Relaxed structures from a DFT study of interstitial W in GeO2 (P3121)

They can include metastable forms and reference structures, such as a clean host or a free molecule. Learned potentials proposed many of the starting structures, and made any amorphous part.

A periodic cell (Ge54O108W, charge +6), relaxed in r2SCAN:
163
Lattice="7.4813 -4.3193 -11.3487 0 8.6387 -11.3487 7.4813 4.3193 11.3487" pbc="T T T"
O 5.841 4.717 -19.435
O 8.147 2.647 -17.471
Ge 6.456 2.398 -17.023
O 5.806 3.941 -16.51
O 6.274 1.298 -15.639
O 3.74 5.609 -15.625
O 8.715 5.612 -15.545
Ge 7.241 -0.064 -15.144
Ge 4.732 4.24 -15.139
Ge 9.675 4.234 -15.134
O 11.114 7.273 -14.707
O 8.67 2.915 -14.605
O 6.182 7.211 -14.631
O 8.2 0.288 -13.671
O 5.716 4.566 -13.701
O 10.678 4.674 -13.586
Ge 8.584 1.911 -13.17
Ge 6.294 6.149 -13.216
Ge 11.24 6.468 -13.166
O 2.952 5.89 -12.751
O 5.466 1.631 -12.699
O 7.969 5.971 -12.674
O 12.844 6.034 -12.649
O 10.33 1.88 -12.526
Ge 11.094 3.513 -12.19
O 5.446 6.891 -11.861
O 10.334 7.213 -11.882
O 7.856 2.707 -11.811
Ge 8.686 -1.857 -11.397
Ge 3.769 6.67 -11.393
Ge 6.172 2.443 -11.309
Ge 13.799 6.793 -11.347
Ge 8.68 6.884 -11.35
O 3.187 8.293 -10.97
O 8.277 -0.227 -10.908
O 10.494 4.455 -10.907
O 7.944 8.425 -10.901
O 13.197 8.382 -10.912
O 5.552 4.008 -10.848
O 8.875 -2.807 -9.967
O 6.148 1.405 -9.868
O 3.565 5.724 -9.907
O 13.656 5.754 -9.932
O 8.553 5.984 -9.818
Ge 7.239 0.092 -9.469
Ge 2.274 8.675 -9.517
Ge 12.246 8.736 -9.454
Ge 4.636 4.432 -9.399
Ge 9.614 4.66 -9.38
Ge 7.174 8.647 -9.307
O 6.328 -1.308 -8.977
O 8.734 3.167 -9.027
O 1.141 7.448 -8.984
O 11.233 7.382 -8.972
O 3.652 3.068 -8.829
O 6.116 7.345 -8.829
O 8.432 0.477 -8.207
O 0.791 4.783 -8.071
O 10.779 4.788 -8.082
O 3.334 9.015 -8.148
O 3.28 0.406 -7.975
O 5.725 4.686 -8.033
O 8.333 8.989 -8.04
Ge 8.893 2.075 -7.681
Ge 6.475 -2.375 -7.56
Ge 4.061 1.911 -7.589
Ge 11.465 6.343 -7.566
Ge 1.411 6.364 -7.61
Ge 6.417 6.217 -7.506
O 10.715 1.702 -7.329
O 3.116 6.157 -7.198
O 8.157 -2.618 -7.076
O 5.707 1.604 -7.072
O 8.099 5.932 -7.076
O 13.125 6.028 -7.082
O 5.655 -1.673 -6.163
O 13.212 2.688 -6.205
O 10.608 6.963 -6.155
O 8.232 2.571 -6.143
O 5.614 6.843 -6.057
O 10.64 -1.846 -6.015
O 3.219 2.632 -6.002
Ge 3.992 -1.989 -5.677
Ge 11.571 2.411 -5.69
Ge 3.909 6.664 -5.713
Ge 8.943 6.66 -5.693
Ge 8.929 -1.984 -5.627
Ge 6.569 2.233 -5.649
Ge 1.415 2.285 -5.614
O 10.736 3.88 -5.305
O 5.789 3.766 -5.213
O 8.245 8.206 -5.218
O 3.326 -0.43 -5.143
O 8.305 -0.417 -5.141
O 0.938 3.873 -5.068
O 3.398 8.185 -4.988
Ge 4.11 3.739 -4.75
O 11.196 1.223 -4.471
O 3.554 5.37 -4.527
O 8.728 5.589 -4.302
O 6.158 9.887 -4.326
O 6.261 1.231 -4.244
Ge 2.143 -0.261 -3.86
Ge 12.232 -0.091 -3.879
Ge 9.742 4.234 -3.855
Ge 7.183 8.537 -3.868
Ge 7.272 -0.136 -3.734
O 8.712 2.88 -3.393
O 13.666 2.906 -3.392
O 6.12 7.173 -3.382
O 11.165 7.214 -3.356
O 8.598 11.377 -3.373
O 3.673 2.937 -3.261
O 3.008 0.219 -2.352
O 13.156 0.317 -2.426
O 10.729 4.582 -2.435
O 8.242 0.299 -2.321
O 8.037 8.844 -2.341
Ge 3.871 1.676 -2.084
Ge 8.882 1.897 -1.938
Ge 13.771 1.892 -1.945
Ge 11.296 6.176 -1.939
Ge 8.759 10.398 -1.893
Ge 6.276 6.552 -1.77
O 5.115 5.07 -1.707
O 0.526 1.712 -1.458
O 5.411 1.376 -1.351
O 10.527 1.728 -1.37
O 7.758 5.935 -1.14
O 2.99 2.949 -0.777
O 7.894 2.658 -0.646
O 10.439 6.898 -0.575
O 5.31 7.498 -0.614
O 7.962 11.266 -0.581
O 13.035 2.657 -0.542
W 4.062 4.495 -0.363
Ge 6.412 2.008 -0.034
Ge 11.362 2.46 0.01
Ge 8.827 6.723 0.067
O 5.359 3.539 0.337
O 10.748 4.038 0.503
O 8.239 8.336 0.455
O 3.746 5.43 1.176
O 11.209 1.443 1.44
O 6.128 1.369 1.548
O 8.704 5.701 1.498
Ge 9.763 4.361 1.937
Ge 7.268 8.782 1.864
O 6.265 7.398 2.324
O 8.744 3.007 2.399
O 3.557 3.189 2.682
Ge 4.094 4.823 2.886
O 5.786 4.862 3.257
Ge 6.585 6.389 3.707
Ge 8.98 1.925 3.777
Ge 3.925 1.874 3.862
O 5.63 1.676 4.217
O 10.654 1.687 4.247
O 8.244 6.079 4.2
O 8.135 2.601 5.185
Ge 6.465 2.312 5.645
O 5.785 3.88 6.097
O 8.655 5.465 7.029

A periodic cell (Ge24O48W, charge +3, atomic moments summing to 0.9 μB), relaxed in r2SCAN:
73
Lattice="-4.9875 -8.6387 0 -9.9751 0 0 0 0 -11.3487" pbc="T T T"
Ge -3.679 -6.139 -11.342
Ge -6.223 -1.971 -11.301
O -9.147 -4.43 -10.969
O -2.222 -0.4 -10.823
O -6.741 -0.347 -10.821
O -4.216 -4.605 -10.618
O -13.849 -7.203 -9.928
O -8.999 -6.987 -9.933
O -6.429 -3.027 -9.886
O -11.046 -2.707 -9.826
Ge -12.799 -8.519 -9.523
Ge -9.916 -4.045 -9.453
Ge -8.154 -8.44 -9.45
Ge -5.481 -4.423 -9.39
O -6.45 -5.856 -9.077
O -11.177 -5.179 -8.883
O -8.743 -1.212 -8.885
O -4.499 -0.651 -8.551
Ge -2.69 -2.721 -8.338
O -7.016 -8.362 -8.085
O -11.79 -7.951 -8.093
O -8.817 -3.859 -8.076
O -4.767 -4.172 -7.733
Ge -6.241 -6.849 -7.626
Ge -11.184 -6.322 -7.58
Ge -8.409 -2.24 -7.498
O -6.617 -2.21 -7.17
O -4.592 -7.105 -7.062
O -11.414 -2.759 -7.083
W -5.5 -0.558 -6.926
O -9.732 -7.147 -6.83
O -7.077 -6.008 -6.296
O -12.161 -5.714 -6.278
Ge -5.358 -3.385 -6.205
O -4.334 -1.885 -6.2
O -9.159 -1.606 -6.051
Ge -3.741 -6.327 -5.727
Ge -10.869 -1.91 -5.637
Ge -8.626 -6.355 -5.543
O -6.484 -0.15 -5.392
O -9.358 -4.814 -5.184
O -4.447 -4.762 -5.152
O -1.705 -0.401 -5.207
O -6.356 -3.273 -4.698
O -13.689 -7.362 -4.331
O -8.772 -7.5 -4.24
O -11.186 -2.898 -4.219
Ge -7.564 -0.017 -3.928
Ge -2.697 -0.175 -3.752
Ge -10.28 -4.322 -3.738
Ge -5.488 -4.405 -3.637
O -8.592 -1.361 -3.449
O -6.421 -5.838 -3.305
O -11.39 -5.6 -3.278
O -3.779 -1.483 -3.283
O -11.615 -8.289 -2.482
O -9.246 -3.896 -2.377
O -6.722 -8.441 -2.305
O -4.487 -3.987 -2.269
Ge -11.16 -6.688 -1.901
Ge -8.693 -2.278 -1.938
Ge -6.173 -6.831 -1.844
Ge -3.729 -2.444 -1.809
O -9.458 -6.803 -1.451
O -4.475 -6.86 -1.39
O -7.058 -2.602 -1.361
O -2.089 -2.766 -1.233
O -9.611 -1.459 -0.637
O -11.961 -6.049 -0.454
O -6.95 -6.043 -0.473
O -4.542 -1.75 -0.405
Ge -8.661 -6.07 -0.077
Ge -1.26 -1.784 -0.031

A periodic cell (Ge54O108W, charge +5, atomic moments summing to 1 μB), relaxed in r2SCAN:
163
Lattice="7.4813 -4.3193 -11.3487 0 8.6387 -11.3487 7.4813 4.3193 11.3487" pbc="T T T"
O 7.944 5.976 -18.339
Ge 6.217 3.26 -17.965
O 7.911 2.886 -17.775
O 5.852 4.065 -16.455
O 3.708 5.848 -15.573
O 8.671 5.791 -15.603
O 6.471 1.637 -15.289
Ge 7.26 -0.022 -15.169
Ge 4.648 4.445 -15.229
Ge 9.93 4.693 -15.149
O 8.979 3.157 -14.635
O 6.221 7.293 -14.639
O 11.2 7.355 -14.581
W 7.109 2.748 -13.956
O 8.341 0.837 -13.927
O 6.043 4.548 -13.94
O 10.889 4.79 -13.706
Ge 6.531 6.263 -13.256
Ge 11.504 6.372 -13.148
O 5.501 2.038 -12.823
O 3.126 6.011 -12.786
O 8.184 5.953 -12.777
O 7.719 2.799 -12.213
O 5.63 6.711 -11.834
O 10.627 6.956 -11.734
Ge 3.924 6.675 -11.359
Ge 8.938 6.67 -11.313
Ge 6.259 2.417 -11.171
O 8.242 -0.39 -10.887
O 10.709 3.859 -10.917
O 8.214 8.2 -10.863
O 3.392 8.285 -10.888
O 5.729 3.986 -10.7
O 13.333 8.277 -10.719
O 6.088 1.153 -10.019
O 8.678 5.553 -9.977
O 8.724 -3.036 -9.95
O 11.193 1.268 -9.948
O 3.648 5.678 -9.919
O 13.725 5.677 -9.882
Ge 7.222 -0.113 -9.493
Ge 9.694 4.199 -9.508
Ge 12.15 8.533 -9.461
Ge 2.335 8.61 -9.508
Ge 7.21 8.588 -9.455
Ge 4.632 4.352 -9.339
O 8.632 2.852 -9.084
O 1.288 7.248 -9.096
O 6.176 -1.471 -9.038
O 3.626 2.966 -8.955
O 6.152 7.265 -8.947
O 11.041 7.3 -8.933
O 10.659 4.585 -8.071
O 8.128 0.3 -8.042
O 8.206 8.938 -8.038
O 3.23 8.95 -8.018
O 5.634 4.685 -7.935
O 13.21 8.901 -7.884
Ge 3.801 1.894 -7.555
Ge 8.797 1.88 -7.598
Ge 11.161 6.179 -7.559
Ge 1.356 6.275 -7.639
Ge 6.316 -2.311 -7.518
Ge 6.362 6.234 -7.537
O 5.49 1.676 -7.101
O 10.463 1.656 -7.088
O 12.879 6.122 -7.094
O 8.016 5.991 -7.021
O 2.93 5.963 -6.9
O 10.497 -1.694 -6.168
O 5.448 -1.606 -6.181
O 3.018 2.637 -6.153
O 12.972 2.614 -6.151
O 7.977 2.658 -6.24
O 5.545 6.896 -6.086
O 10.46 6.938 -6.135
Ge 3.755 -1.779 -5.705
Ge 8.816 -1.805 -5.708
Ge 1.338 2.402 -5.715
Ge 6.322 2.384 -5.725
Ge 11.282 2.382 -5.7
Ge 3.862 6.825 -5.714
Ge 8.784 6.732 -5.61
O 8.125 -0.268 -5.239
O 3.129 -0.225 -5.221
O 0.761 4.033 -5.214
O 5.662 3.972 -5.237
O 10.67 3.969 -5.233
O 8.173 8.311 -5.153
O 3.311 8.394 -5.193
O 6.134 1.404 -4.257
O 11.136 1.375 -4.252
O 1.136 1.47 -4.226
O 3.66 5.706 -4.156
O 8.644 5.672 -4.203
O 6.148 10.052 -4.215
Ge 2.174 0.114 -3.763
Ge 7.191 0.075 -3.769
Ge 12.207 0.06 -3.791
Ge 9.702 4.321 -3.801
Ge 4.901 4.284 -3.713
Ge 7.2 8.73 -3.736
O 11.112 7.482 -3.284
O 8.681 11.7 -3.273
O 8.715 2.985 -3.249
O 6.16 7.399 -3.212
O 3.642 3.216 -3.123
O 13.65 3.168 -3.129
Ge 2.45 5.957 -2.801
O 10.827 4.754 -2.48
O 3.285 0.449 -2.437
O 8.248 0.362 -2.394
O 13.248 0.42 -2.403
O 5.944 4.739 -2.404
O 8.264 9.065 -2.366
Ge 8.915 1.91 -1.859
Ge 6.519 6.324 -1.861
Ge 11.198 6.356 -1.926
Ge 8.922 10.624 -1.893
Ge 13.877 1.944 -1.831
Ge 3.919 1.97 -1.847
O 5.61 1.738 -1.447
O 0.619 1.776 -1.439
O 3.376 5.888 -1.386
O 8.199 6.108 -1.405
O 10.58 1.633 -1.342
O 5.686 10.42 -1.343
O 8.098 2.591 -0.454
O 8.169 11.331 -0.454
O 3.11 2.622 -0.43
O 13.058 2.619 -0.429
O 5.727 6.933 -0.394
O 10.597 6.938 -0.396
Ge 1.438 2.359 0.021
Ge 6.419 2.36 0.01
Ge 11.38 2.36 0.053
Ge 4.059 6.676 0.077
Ge 8.902 6.717 0.103
Ge 6.524 11.046 0.079
O 5.758 3.916 0.496
O 10.727 3.922 0.518
O 8.284 8.284 0.583
O 6.172 1.268 1.376
O 8.656 5.607 1.438
O 11.257 1.34 1.51
Ge 4.739 4.239 1.899
Ge 9.679 4.252 1.907
Ge 7.21 8.602 1.947
O 3.67 2.925 2.378
O 8.65 2.909 2.368
O 6.12 7.304 2.402
O 5.712 4.636 3.316
O 10.684 4.633 3.316
O 8.181 9.008 3.375
Ge 3.864 1.897 3.796
Ge 8.8 1.881 3.797
Ge 6.297 6.219 3.792
O 5.517 1.656 4.329
O 10.478 1.662 4.327
O 7.988 6.033 4.26
O 8.014 2.624 5.191
Ge 6.341 2.424 5.691
O 5.707 4.003 6.143

A periodic cell (Ge24O48W, charge +5, atomic moments summing to 1 μB), relaxed in r2SCAN:
73
Lattice="-4.9875 -8.6387 0 -9.9751 0 0 0 0 -11.3487" pbc="T T T"
Ge -8.563 -6.341 -11.285
O -4.364 -4.647 -10.944
O -6.873 -0.189 -10.867
O -8.984 -4.688 -10.813
O -1.848 -0.564 -10.782
O -11.452 -3.519 -10.131
O -8.805 -7.337 -9.858
W -12.732 -5.195 -9.926
O -6.407 -2.77 -9.919
O -13.216 -6.851 -9.575
Ge -5.514 -4.167 -9.475
Ge -9.916 -4.281 -9.412
Ge -2.769 -0.02 -9.367
Ge -12.574 -8.585 -9.286
O -11.035 -5.616 -8.852
O -6.351 -5.535 -8.858
O -3.797 -1.369 -8.871
O -8.801 -1.104 -8.827
O -3.856 -4.053 -8.583
O -6.655 -8.235 -8.065
O -11.451 -8.313 -7.973
O -9.12 -3.785 -7.984
Ge -3.438 -2.461 -7.554
Ge -6.094 -6.683 -7.481
Ge -8.521 -2.207 -7.452
Ge -10.874 -6.764 -7.393
O -4.377 -6.888 -7.143
O -1.76 -2.704 -7.149
O -6.823 -2.519 -7.118
O -9.184 -6.853 -7.037
O -11.846 -6.04 -6.133
O -4.321 -2.088 -6.099
O -6.802 -5.952 -6.022
O -9.35 -1.656 -6.013
Ge -13.51 -6.402 -5.664
Ge -11.043 -1.984 -5.653
Ge -6.022 -2.001 -5.625
Ge -8.49 -6.205 -5.529
O -1.862 -0.447 -5.3
O -4.178 -4.838 -5.126
O -9.291 -4.706 -5.107
O -6.598 -0.452 -5.03
O -13.776 -7.48 -4.312
O -6.373 -3.135 -4.305
O -11.357 -3.005 -4.25
O -8.818 -7.348 -4.224
Ge -5.475 -4.582 -3.998
Ge -2.867 -0.142 -3.899
Ge -10.358 -4.362 -3.745
Ge -7.756 -0.139 -3.716
O -3.997 -1.438 -3.439
O -6.524 -5.797 -3.319
O -11.503 -5.623 -3.18
O -8.871 -1.396 -3.2
O -6.885 -8.55 -2.411
O -4.427 -4.057 -2.393
O -9.389 -4.074 -2.297
O -11.849 -8.288 -2.241
Ge -6.294 -6.961 -2
Ge -3.819 -2.321 -1.961
Ge -11.153 -6.735 -1.863
Ge -8.737 -2.511 -1.843
O -4.539 -6.907 -1.623
O -7.048 -2.649 -1.352
Ge -3.905 -5.347 -1.258
O -2.26 -2.87 -1.34
O -9.573 -6.994 -1.224
O -6.911 -6.251 -0.51
O -12.234 -5.704 -0.549
O -4.587 -1.672 -0.528
O -9.605 -1.956 -0.387
Ge -6.279 -1.759 -0.062
Ge -1.329 -2.102 -0.047

A periodic cell (Ge24O48W, charge +5, atomic moments summing to 0.8 μB), relaxed in r2SCAN:
73
Lattice="-4.9875 -8.6387 0 -9.9751 0 0 0 0 -11.3487" pbc="T T T"
O -9.326 -5.165 -11.254
Ge -3.697 -6.271 -11.217
Ge -6.175 -1.861 -11.23
O -4.315 -4.668 -10.895
O -7.168 -8.27 -10.817
O -6.718 -0.262 -10.765
O -10.973 -3.657 -10.495
O -6.417 -3.015 -9.932
O -13.769 -7.284 -9.814
O -8.76 -6.838 -9.654
Ge -9.805 -5.014 -9.463
Ge -5.289 -4.273 -9.45
Ge -7.754 -0.009 -9.344
Ge -7.918 -8.361 -9.103
O -6.225 -5.684 -8.958
O -8.827 -1.367 -9.016
O -3.893 -1.151 -8.92
O -11.22 -5.799 -8.826
O -8.919 -4.167 -8.252
O -4.224 -3.877 -8.115
O -11.727 -8.369 -7.926
O -6.676 -8.228 -7.903
Ge -8.549 -2.512 -7.712
Ge -5.97 -6.649 -7.509
Ge -3.701 -2.307 -7.549
Ge -11.117 -6.826 -7.37
O -6.873 -2.657 -7.204
O -1.991 -2.522 -7.186
O -4.312 -6.911 -7.012
O -9.406 -7.048 -6.88
O -9.383 -2.015 -6.218
O -6.864 -6.03 -6.09
O -4.482 -1.649 -6.109
O -11.809 -5.999 -5.97
Ge -11.076 -1.999 -5.787
Ge -6.202 -1.888 -5.778
Ge -8.5 -6.312 -5.576
Ge -3.566 -6.12 -5.624
O -4.273 -4.549 -5.266
O -6.87 -0.313 -5.344
O -1.65 -0.425 -5.105
O -8.927 -4.749 -4.888
O -11.288 -3.082 -4.354
O -6.481 -2.934 -4.357
O -13.705 -7.09 -4.147
O -8.789 -7.459 -4.037
Ge -5.51 -4.348 -4.035
Ge -12.749 -8.539 -3.898
Ge -10.074 -4.153 -3.743
Ge -2.622 -0.229 -3.687
O -6.35 -5.857 -3.556
O -8.879 -1.122 -3.283
O -3.73 -1.46 -3.159
O -11.48 -8.311 -2.652
Ge -10.114 -7.264 -2.668
O -10.649 -5.543 -2.699
O -4.731 -4.136 -2.429
O -6.585 -8.305 -2.26
O -9.64 -3.458 -2.077
Ge -5.871 -6.541 -2.02
Ge -3.966 -2.674 -1.893
Ge -8.728 -1.893 -1.722
O -2.277 -3.258 -1.488
O -4.319 -7.004 -1.36
O -9.161 -7.622 -1.263
O -7.141 -2.405 -1.272
W -11.022 -4.377 -0.756
O -6.85 -5.852 -0.727
Ge -1.514 -0.807 -0.68
O -11.981 -5.865 -0.454
O -4.494 -1.846 -0.455
O -9.758 -1.151 -0.474
Ge -8.246 -6.68 -0.067

A periodic cell (Ge24O48W, charge +3, atomic moments summing to 0.9 μB), relaxed in r2SCAN:
73
Lattice="-4.9875 -8.6387 0 -9.9751 0 0 0 0 -11.3487" pbc="T T T"
Ge -1.218 -2.016 -11.286
O -9.161 -4.728 -11.074
O -4.272 -4.676 -10.949
O -6.906 -0.366 -10.855
O -1.844 -0.455 -10.803
O -8.853 -7.228 -10.028
O -6.233 -2.898 -9.965
O -13.704 -7.111 -9.895
O -11.145 -3.104 -9.807
Ge -5.527 -4.581 -9.743
Ge -7.813 -8.521 -9.472
Ge -9.858 -4.377 -9.536
Ge -12.841 -8.562 -9.434
O -6.432 -5.95 -9.16
O -3.992 -1.195 -9.043
O -9.015 -1.075 -8.812
O -11.101 -5.331 -8.636
O -8.696 -3.869 -8.327
O -11.554 -8.283 -8.205
O -4.858 -3.899 -8.188
W -5.273 -2.098 -8.145
O -6.875 -8.351 -8.004
Ge -2.201 -3.524 -8.009
Ge -6.143 -6.794 -7.596
Ge -11.042 -6.743 -7.484
Ge -8.868 -2.28 -7.523
O -10.809 -2.543 -7.159
O -7.003 -2.221 -7.176
O -9.382 -7.05 -7.06
O -4.456 -6.969 -7.135
O -4.752 -1.758 -6.373
O -6.913 -5.964 -6.251
O -12.008 -6.045 -6.196
O -8.954 -1.711 -5.805
Ge -8.538 -6.315 -5.674
Ge -3.708 -6.294 -5.667
Ge -6.332 -1.822 -5.483
Ge -10.691 -1.885 -5.432
O -9.313 -4.788 -5.27
O -4.289 -4.688 -5.244
O -1.616 -0.413 -5.185
O -6.73 -0.226 -4.944
O -8.696 -7.384 -4.295
O -13.933 -7.321 -4.257
O -11.276 -3.079 -4.294
O -6.485 -3.094 -4.315
Ge -10.275 -4.461 -3.824
Ge -5.32 -4.353 -3.846
Ge -2.673 -0.068 -3.788
Ge -12.887 -8.587 -3.626
O -6.306 -5.733 -3.374
O -3.717 -1.424 -3.374
O -11.33 -5.778 -3.339
O -8.963 -1.295 -3.19
O -6.685 -8.35 -2.358
O -9.271 -4.054 -2.433
O -4.385 -3.957 -2.405
O -11.869 -8.303 -2.216
Ge -6.023 -6.764 -1.975
Ge -11.094 -6.756 -1.888
Ge -8.749 -2.474 -1.884
Ge -3.688 -2.419 -1.916
O -9.395 -7.05 -1.523
O -4.355 -6.988 -1.446
O -7.061 -2.704 -1.415
O -2.088 -2.78 -1.25
O -4.562 -1.62 -0.591
O -6.844 -6.07 -0.55
O -11.828 -5.989 -0.462
O -9.513 -1.87 -0.402
Ge -8.541 -6.326 -0.181
Ge -13.523 -6.235 -0.077
Ge -6.236 -1.849 -0.141

A periodic cell (Ge24O48W, charge +6), relaxed in HSE06:
73
Lattice="-4.9875 -8.6387 0 -9.9751 0 0 0 0 -11.3487" pbc="T T T"
Ge -8.708 -6.216 -11.253
Ge -6.229 -1.88 -11.242
O -1.977 -0.378 -10.975
O -4.53 -4.627 -10.832
O -6.877 -0.362 -10.786
O -9.324 -4.655 -10.712
O -13.932 -7.156 -9.99
O -8.798 -7.248 -9.83
O -10.99 -2.612 -9.786
O -6.564 -3.002 -9.703
Ge -2.932 -0.06 -9.572
Ge -12.799 -8.327 -9.488
Ge -10.302 -4.272 -9.363
Ge -5.3 -4.416 -9.314
O -3.906 -1.29 -8.874
O -8.75 -1.163 -8.868
O -6.427 -5.627 -8.766
O -11.373 -5.384 -8.648
O -6.445 -8.562 -8.371
Ge -7.742 -2.602 -8.361
O -11.758 -8.122 -8.143
O -9.306 -3.416 -8.11
Ge -10.505 -1.641 -8.115
O -4.25 -3.935 -8.04
Ge -6.111 -6.894 -7.61
Ge -3.544 -2.406 -7.569
Ge -11.144 -6.659 -7.436
O -1.822 -2.49 -7.294
O -4.445 -7.035 -7.178
O -9.479 -6.92 -7.071
O -6.825 -2.687 -6.961
O -9.7 -1.242 -6.455
O -6.949 -6.648 -6.126
O -4.242 -1.872 -6.074
O -12.012 -6.293 -5.965
Ge -3.734 -6.469 -5.694
Ge -8.613 -6.477 -5.637
Ge -5.889 -2.07 -5.597
O -9.078 -4.869 -5.152
O -6.507 -0.504 -5.122
O -4.34 -5.042 -4.994
W -10.099 -1.146 -4.749
O -1.694 -0.407 -4.656
O -13.926 -7.97 -4.593
O -6.24 -3.112 -4.27
O -10.569 -2.798 -4.319
O -8.988 -7.476 -4.248
Ge -10.012 -4.459 -3.769
Ge -7.458 -0.027 -3.788
Ge -5.346 -4.482 -3.682
Ge -8.043 -8.635 -3.42
O -8.652 -1.376 -3.35
O -6.484 -5.708 -3.219
O -11.289 -5.482 -3.229
O -3.939 -1.413 -3.041
O -11.849 -8.056 -2.334
O -4.375 -4.07 -2.287
O -9.114 -4.017 -2.347
O -6.929 -8.242 -2.169
Ge -6.301 -6.656 -1.771
Ge -11.211 -6.498 -1.802
Ge -8.62 -2.466 -1.827
Ge -3.791 -2.554 -1.712
O -4.615 -6.874 -1.406
O -9.596 -6.846 -1.261
O -6.999 -2.571 -1.275
O -2.119 -2.803 -1.23
O -9.583 -1.616 -0.673
O -7.07 -5.958 -0.379
O -12.111 -5.894 -0.444
O -4.557 -1.88 -0.266
Ge -3.817 -6.122 -0.072
Ge -1.229 -1.85 -0.111

A periodic cell (Ge24O48W, charge +5, net moment 1 μB), relaxed in HSE06:
73
Lattice="-4.9875 -8.6387 0 -9.9751 0 0 0 0 -11.3487" pbc="T T T"
Ge -6.04 -2.045 -11.278
Ge -13.51 -6.333 -11.191
Ge -11.007 -2.069 -11.211
Ge -8.658 -6.305 -11.09
O -6.787 -0.533 -10.861
O -4.219 -4.8 -10.823
O -1.648 -0.513 -10.768
O -9.234 -4.816 -10.482
O -8.801 -7.588 -10.007
O -13.765 -7.466 -9.915
O -6.268 -3.121 -9.941
O -11.245 -3.046 -9.775
Ge -7.782 -0.186 -9.484
Ge -5.236 -4.422 -9.447
Ge -2.729 -0.213 -9.433
Ge -10.425 -4.458 -9.273
O -6.235 -5.821 -9.124
O -8.824 -1.511 -8.995
O -3.78 -1.498 -8.952
O -11.522 -5.694 -8.8
O -11.837 -8.44 -8.042
O -6.874 -8.32 -8.006
O -4.34 -4.054 -7.992
O -9.341 -4.072 -7.791
Ge -6.251 -6.749 -7.648
Ge -11.33 -6.88 -7.515
Ge -3.709 -2.495 -7.534
Ge -8.706 -2.337 -7.496
O -9.644 -6.832 -7.077
O -7.114 -2.721 -6.958
O -4.717 -7.054 -6.868
O -2.087 -2.716 -6.916
Ge -8.827 -5.408 -6.566
O -7.155 -5.784 -6.485
O -4.56 -1.736 -6.194
O -9.578 -1.642 -6.181
O -12.101 -6.278 -6.055
Ge -3.794 -6.24 -5.692
Ge -6.207 -1.907 -5.724
Ge -1.243 -1.871 -5.673
O -6.919 -0.389 -5.212
O -1.84 -0.302 -5.155
O -4.225 -4.677 -5.13
O -9.219 -4.628 -5.082
O -6.277 -2.864 -4.238
O -11.222 -2.806 -4.166
O -13.927 -7.361 -4.089
O -8.515 -7.01 -3.825
Ge -10.338 -4.232 -3.827
Ge -5.093 -4.011 -3.792
Ge -7.719 -8.632 -3.733
Ge -7.664 -0.086 -3.7
O -11.339 -5.469 -3.17
O -6.014 -5.502 -3.209
O -8.747 -1.287 -3.067
O -3.702 -1.199 -3.043
Ge -5.084 -7.006 -2.721
O -8.93 -4.112 -2.564
O -11.576 -8.155 -2.478
O -6.633 -7.817 -2.507
W -7.871 -5.904 -2.514
O -4.09 -3.845 -2.418
Ge -11.194 -6.591 -1.843
Ge -8.458 -2.462 -1.798
Ge -3.495 -2.362 -1.723
O -9.458 -6.601 -1.377
O -6.81 -2.717 -1.384
O -4.133 -7.063 -1.346
O -1.853 -2.672 -1.282
O -7.263 -5.855 -0.786
O -9.35 -2.048 -0.396
O -4.391 -1.751 -0.383
O -11.844 -6.093 -0.33

A periodic cell (Ge24O48W, charge +4), relaxed in HSE06:
73
Lattice="-4.9875 -8.6387 0 -9.9751 0 0 0 0 -11.3487" pbc="T T T"
Ge -6.176 -1.933 -11.309
O -4.372 -4.639 -11.048
O -9.222 -4.591 -10.9
O -1.728 -0.29 -10.932
O -6.773 -0.374 -10.775
O -8.8 -7.191 -9.91
O -13.619 -7.011 -9.922
O -11.332 -2.895 -9.855
O -6.236 -2.941 -9.878
Ge -7.717 -8.495 -9.576
Ge -5.2 -4.303 -9.566
Ge -12.812 -8.468 -9.544
Ge -10.021 -4.122 -9.465
O -3.609 -1.284 -9.06
O -6.2 -5.539 -8.883
O -11.069 -5.368 -8.857
O -8.988 -0.943 -8.919
Ge -2.744 -2.682 -8.526
O -3.88 -3.97 -8.416
O -6.734 -8.22 -8.167
O -8.977 -3.627 -8.176
O -11.731 -8.011 -8.075
Ge -6.115 -6.717 -7.615
Ge -8.745 -2.017 -7.588
Ge -11.224 -6.364 -7.511
O -1.703 -2.695 -7.17
O -7.01 -1.77 -7.148
O -4.519 -6.957 -6.979
O -9.849 -7.276 -6.731
W -5.881 -0.48 -6.519
O -7.123 -6.088 -6.303
O -4.567 -1.539 -6.29
O -12.122 -5.848 -6.156
Ge -5.836 -3.721 -6.185
O -9.459 -1.601 -6.088
Ge -1.151 -1.949 -5.672
Ge -3.738 -6.287 -5.584
Ge -8.639 -6.416 -5.537
O -9.371 -4.878 -5.284
O -1.898 -0.467 -5.202
O -4.51 -4.801 -5.068
O -6.626 -0.175 -4.964
O -6.395 -3.277 -4.521
O -11.288 -3.06 -4.36
O -8.776 -7.453 -4.187
O -13.798 -7.337 -4.222
Ge -10.267 -4.365 -3.848
Ge -2.749 -0.141 -3.706
Ge -12.798 -8.57 -3.551
Ge -5.473 -4.385 -3.546
O -11.258 -5.692 -3.33
O -3.805 -1.436 -3.269
O -6.379 -5.796 -3.169
O -8.747 -1.325 -3.23
O -9.23 -3.956 -2.508
O -6.718 -8.407 -2.348
O -11.739 -8.204 -2.258
O -4.371 -3.969 -2.309
Ge -11.087 -6.629 -1.873
Ge -8.652 -2.447 -1.884
Ge -6.162 -6.853 -1.79
Ge -3.742 -2.416 -1.84
O -9.455 -6.872 -1.353
O -4.486 -7.037 -1.342
O -2.107 -2.708 -1.292
O -7.023 -2.636 -1.316
O -11.955 -5.899 -0.555
O -9.526 -1.84 -0.482
O -4.549 -1.667 -0.496
O -6.956 -6.116 -0.422
Ge -3.631 -6.149 -0.113
Ge -1.224 -1.855 -0.098
Ge -8.632 -6.186 0
